Computed properties of Cs2IrCl2Br4 (I4/mmm)

This crystal was derived from Cs2RuCl2Br4 (I4/mmm) by replacing Ru by Ir.

r2SCAN: meta-GGA DFT (VASP), gave the structure
PBEsol: plane-wave DFT (VASP), relaxed for itself
SevenNet-0: machine-learned potential, relaxed for itself
v2-sregTM: meta-GGA DFT (VASP), at the r2SCAN geometry

Computing times, on virtual CPUs of a shared Intel Xeon server
Method | k-points | One run
r2SCAN (VASP) | 6×6×6 | not given
r2SCAN (GPAW) | 6×6×6 | 8.8 min on 8 CPUs
PBEsol (VASP) | 6×6×6 | not given
v2-sregTM (VASP) | 6×6×6 | not given
LAK (VASP) | 6×6×6 | not given
HSE06 (VASP) | 3×3×3 | not given
SevenNet-0 | n/a | under 1 s on 1 CPU
One run is the wall time to compute the 9-atom cell from scratch, at fixed geometry with those k-points, plus any analysis of its bands, orbitals and charges, which differs between methods.

r2SCAN often misses the gap of magnetic compounds like this one. The formation energy's elemental references include the Br2 molecule. v2-sregTM is a simplified and regularised form of Tao and Mo's meta-GGA. The density of states is a broadened average over interpolated bands, and can be 20% or more from the value at the Fermi level itself. Bulk Cs2IrCl2Br4 was computed with parallel spins. At its relaxed geometry under PBEsol, one antiparallel start ends within 15 meV per magnetic atom, so the true order is left open.

data_Cs2IrCl2Br4
_symmetry_space_group_name_H-M 'I4/mmm'
_symmetry_Int_Tables_number 139
_cell_length_a 7.356
_cell_length_b 7.356
_cell_length_c 10.983
_cell_angle_alpha 90
_cell_angle_beta 90
_cell_angle_gamma 90
loop_
_atom_site_label
_atom_site_fract_x
_atom_site_fract_y
_atom_site_fract_z
Cl1 0 0 0.2147
Br1 0.2388 0.2388 0
Ir1 0 0 0
Cs1 0 0.5 0.25

Property | r2SCAN | PBEsol | SevenNet-0 | v2-sregTM
Formation energy (eV/atom) | −1.346 | −1.192 | −1.227 | n/a
Spin moment per atom (μB) | 0.11 | 0.11 | n/a | 0.11
Volume per atom (Å³) | 33.01 | 31.40 | 35.80 | n/a
Bulk modulus (GPa) | n/a | n/a | 10 | n/a
Density of states at E_F (states/eV per atom) | 0.70 | 0.82 | n/a | 0.76

It has no band gap in r2SCAN, and the states at the Fermi level are mainly Ir d and Br p.

At 0 K, SevenNet-0 finds no imaginary vibration in a supercell of 72 atoms.